Relaxed structures: Sb6S2Te7

Films of Sb6S2Te7 were cut with (100) or (110) faces. Each has the bulk's composition, and bare surfaces. Indices refer to the conventional cell of the ordered crystal (P-1). The in-plane lattice was held at the bulk's, and all atoms relaxed.

Sb6S2Te7 (C2/m), relaxed in PBEsol:
{"group": "C2/m", "cell": {"a": 20.168, "b": 4.182, "c": 13.784, "beta": 128.98}, "sites": [["S", "4i", 0.0346, 0, 0.2383], ["Sb", "4i", 0.026, 0.5, 0.356], ["Sb", "4i", 0.1272, 0, 0.9596], ["Sb", "4i", 0.2006, 0, 0.6997], ["Te", "2c", 0, 0, 0.5], ["Te", "4i", 0.1099, 0.5, 0.0976], ["Te", "4i", 0.1699, 0.5, 0.8371], ["Te", "4i", 0.218, 0.5, 0.5643]]}

The (100) surface of Sb6S2Te7 (C2/m), 8.3 Å film, relaxed in HSE06:
30
Lattice="11.0577 -0.0293 0 -1.7394 10.9851 0 0 0 21.0921" pbc="T T F"
Sb 6.461 7.065 6.886
Te 3.983 8.346 6.989
Te 1.706 4.51 7.127
Te 10.584 0.668 7.482
Sb -0.7 5.878 7.706
Sb 8.299 2.319 7.874
Te 5.489 4.686 7.903
S 3.228 0.917 8.822
Sb 3.128 6.382 8.789
S 7.608 7.931 8.893
Sb 1.146 2.142 9.223
Te 0.432 7.853 9.274
Te 7.102 0.585 9.692
Te 9.44 4.107 9.757
Sb 4.766 2.116 10.395
Sb 6.956 6.414 10.697
Te 2.282 4.423 11.335
Te 4.62 7.945 11.401
Te 0.232 0.707 11.818
Sb -0.481 6.417 11.869
S 4.114 0.599 12.199
Sb 8.594 2.149 12.303
S 8.494 7.613 12.27
Te 6.233 3.844 13.189
Sb 3.423 6.211 13.218
Sb 1.364 2.682 13.386
Te 1.138 7.862 13.61
Te 10.016 4.021 13.965
Te 7.738 0.184 14.103
Sb 5.26 1.465 14.206

The (100) surface of Sb6S2Te7 (C2/m), 8.3 Å film, relaxed in PBEsol:
30
Lattice="11.009 0.0078 0 -1.698 10.1556 0 0 0 21.0921" pbc="T T F"
Sb 6.59 6.785 7.012
Te 4.111 8.078 7.069
Te 1.674 4.197 7.218
Te 10.437 0.499 7.283
Sb 8.229 2.21 7.936
Sb -0.702 5.651 7.872
Te 5.584 4.428 8.149
S 3.238 0.747 8.677
Sb 3.127 6.186 8.918
Sb 1.105 1.877 9.071
S 7.78 7.554 9.065
Te 0.52 7.65 9.346
Te 7.108 0.403 9.755
Te 9.476 3.857 9.948
Sb 4.7 2.03 10.358
Sb 6.996 5.897 10.734
Te 2.22 4.07 11.144
Te 4.589 7.524 11.337
Te 0.167 0.269 11.746
S 3.917 0.373 12.027
Sb -0.417 6.043 12.021
Sb 8.569 1.741 12.174
S 8.459 7.18 12.415
Te 6.112 3.499 12.943
Sb 1.389 2.268 13.22
Sb 3.467 5.717 13.157
Te 1.259 7.428 13.809
Te 10.023 3.73 13.874
Te 5.888 10.004 14.023
Sb 5.107 1.142 14.08

The (100) surface of Sb6S2Te7 (C2/m), 8.3 Å film, relaxed in r2SCAN:
30
Lattice="11.1148 -0.0293 0 -1.7489 10.773 0 0 0 21.0921" pbc="T T F"
Sb 6.502 7.04 6.909
Te 4.008 8.323 7.011
Te 1.691 4.44 7.122
Te 10.647 0.603 7.394
Sb -0.707 5.854 7.722
Sb 8.356 2.25 7.853
Te 5.529 4.64 7.917
S 3.278 0.901 8.749
Sb 3.128 6.357 8.82
S 7.662 7.867 8.947
Sb 1.168 2.083 9.148
Te 0.448 7.832 9.284
Te 7.169 0.519 9.702
Te 9.489 4.045 9.773
Sb 4.799 2.082 10.395
Sb 6.983 6.283 10.697
Te 2.293 4.319 11.319
Te 4.613 7.845 11.39
Te 0.219 0.562 11.808
Sb -0.501 6.311 11.944
S 4.12 0.498 12.145
Sb 8.654 2.008 12.273
S 8.504 7.464 12.343
Te 6.253 3.725 13.175
Sb 3.426 6.115 13.239
Sb 1.374 2.54 13.37
Te 1.135 7.762 13.699
Te 10.091 3.925 13.97
Te 7.774 0.041 14.081
Sb 5.28 1.325 14.183

The (110) surface of Sb6S2Te7 (C2/m), 8.2 Å film, relaxed in HSE06:
30
Lattice="11.0577 -0.0312 0 -0.9422 11.081 0 0 0 19.9658" pbc="T T F"
Te 3.86 9.257 6.378
Te 8.937 5.391 6.492
Sb 6.107 7.583 6.601
Sb 0.478 3.072 7.122
Te 4.799 5.164 7.176
S 2.474 1.685 7.499
Sb 7.215 3.582 7.6
Sb 2.231 7.468 7.801
Te -0.166 8.917 7.968
Te 9.649 1.335 8.077
S 6.898 8.142 8.898
Sb 9.487 6.672 9.087
Te 0.814 4.825 9.484
Te 5.469 0.832 9.583
Sb 3.151 2.383 9.737
Sb 5.371 6.629 10.229
Te 3.053 8.179 10.383
Te 7.708 4.187 10.482
Sb 10.093 2.308 10.879
S 1.624 0.87 11.067
Te 9.931 7.645 11.889
Te 8.688 0.095 11.997
Sb 6.292 1.544 12.165
Sb 1.307 5.43 12.366
S 6.048 7.327 12.467
Te 3.723 3.848 12.79
Sb 8.044 5.94 12.844
Sb 2.416 1.429 13.365
Te 10.643 3.59 13.473
Te 3.72 10.836 13.587

The (110) surface of Sb6S2Te7 (C2/m), 8.2 Å film, relaxed in PBEsol:
30
Lattice="11.009 0.0069 0 -0.903 10.2571 0 0 0 19.9658" pbc="T T F"
Te 3.842 8.811 6.497
Te 8.795 5.009 6.564
Sb 6.021 7.018 6.701
Sb 0.299 2.702 7.009
S 2.34 1.334 7.391
Te 4.605 4.704 7.57
Sb 7.133 3.095 7.814
Sb 2.191 7.01 7.93
Te -0.167 8.614 8.018
Te 9.46 0.993 8.12
S 6.885 7.78 8.935
Sb 9.33 6.408 9.046
Te 5.502 0.629 9.43
Te 0.74 4.426 9.391
Sb 3.104 2.196 9.584
Sb 5.41 6.176 10.382
Te 3.011 7.743 10.536
Te 7.774 3.946 10.575
Sb 10.193 1.971 10.92
S 1.629 0.592 11.031
Te 10.062 7.386 11.845
Te 7.778 10.015 11.947
Sb 6.322 1.362 12.036
Sb 1.381 5.277 12.152
Te 3.908 3.668 12.396
S 6.174 7.038 12.575
Sb 8.215 5.67 12.956
Sb 2.492 1.354 13.265
Te -0.281 3.363 13.401
Te 3.769 9.818 13.468

The (110) surface of Sb6S2Te7 (C2/m), 8.2 Å film, relaxed in r2SCAN:
30
Lattice="11.1148 -0.0297 0 -0.9462 10.8726 0 0 0 19.9658" pbc="T T F"
Te 3.873 9.189 6.382
Te 8.97 5.301 6.489
Sb 6.118 7.488 6.594
Sb 0.456 2.949 7.079
Te 4.798 5.069 7.223
S 2.462 1.567 7.48
Sb 7.258 3.461 7.62
Sb 2.23 7.387 7.801
Te -0.171 8.859 7.959
Te 9.66 1.229 8.067
S 6.928 8.08 8.897
Sb 9.527 6.602 9.069
Te 0.81 4.72 9.458
Te 5.519 0.773 9.551
Sb 3.16 2.295 9.716
Sb 5.407 6.548 10.25
Te 3.048 8.07 10.414
Te 7.757 4.123 10.508
Sb 10.155 2.211 10.897
S 1.639 0.763 11.069
Te 10.022 7.584 11.899
Te 8.738 -0.016 12.007
Sb 6.337 1.456 12.165
Sb 1.309 5.382 12.346
S 6.105 7.276 12.486
Te 3.769 3.774 12.743
Sb 8.111 5.894 12.887
Sb 2.449 1.355 13.371
Te 10.711 3.513 13.477
Te 3.748 10.526 13.584
